Relaxed structures: K2Sn2Se5

Biaxial strain was applied to K2Sn2Se5 in the (010) plane. Positive strain is tensile. Indices refer to the conventional cell of the ordered crystal (C2/c). The atoms and the rest of the lattice relaxed, so that the only stress is the imposed one.

K2Sn2Se5 (C2/c), relaxed in PBEsol (VASP):
{"group": "C2/c", "cell": {"a": 11.549, "b": 8.204, "c": 11.884, "beta": 107.83}, "sites": [["K", "8f", 0.2346, 0.3308, 0.3204], ["Se", "4e", 0, 0.3247, 0.75], ["Se", "8f", 0.0174, 0.1373, 0.1234], ["Se", "8f", 0.1921, 0.4544, 0.038], ["Sn", "8f", 0.0956, 0.1528, 0.9415]]}

K2Sn2Se5 (C2/c), -1% biaxial strain in the (010) plane, relaxed in PBEsol (VASP):
{"group": "C2/c", "cell": {"a": 11.434, "b": 8.308, "c": 11.765, "beta": 107.84}, "sites": [["K", "8f", 0.2351, 0.329, 0.3222], ["Se", "4e", 0, 0.3226, 0.75], ["Se", "8f", 0.0165, 0.1361, 0.124], ["Se", "8f", 0.1892, 0.4524, 0.0383], ["Sn", "8f", 0.0963, 0.1513, 0.9415]]}

K2Sn2Se5 (C2/c), +1% biaxial strain in the (010) plane, relaxed in PBEsol (VASP):
{"group": "C2/c", "cell": {"a": 11.665, "b": 8.102, "c": 12.003, "beta": 107.84}, "sites": [["K", "8f", 0.234, 0.3327, 0.3186], ["Se", "4e", 0, 0.3266, 0.75], ["Se", "8f", 0.0184, 0.1384, 0.1227], ["Se", "8f", 0.1948, 0.4565, 0.0378], ["Sn", "8f", 0.0949, 0.1541, 0.9415]]}

K2Sn2Se5 (C2/c), +2% biaxial strain in the (010) plane, relaxed in PBEsol (VASP):
{"group": "C2/c", "cell": {"a": 11.781, "b": 8.001, "c": 12.122, "beta": 107.84}, "sites": [["K", "8f", 0.2333, 0.3349, 0.3168], ["Se", "4e", 0, 0.3283, 0.75], ["Se", "8f", 0.0194, 0.1399, 0.1218], ["Se", "8f", 0.1973, 0.4587, 0.0375], ["Sn", "8f", 0.0944, 0.1551, 0.9415]]}

K2Sn2Se5 (C2/c), +2% biaxial strain in the (010) plane, other dimensions held, relaxed in PBEsol (VASP):
{"group": "C2/c", "cell": {"a": 11.781, "b": 8.203, "c": 12.122, "beta": 107.84}, "sites": [["K", "8f", 0.2318, 0.3318, 0.3175], ["Se", "4e", 0, 0.3204, 0.75], ["Se", "8f", 0.0175, 0.1375, 0.1209], ["Se", "8f", 0.1954, 0.4537, 0.036], ["Sn", "8f", 0.095, 0.1531, 0.9421]]}
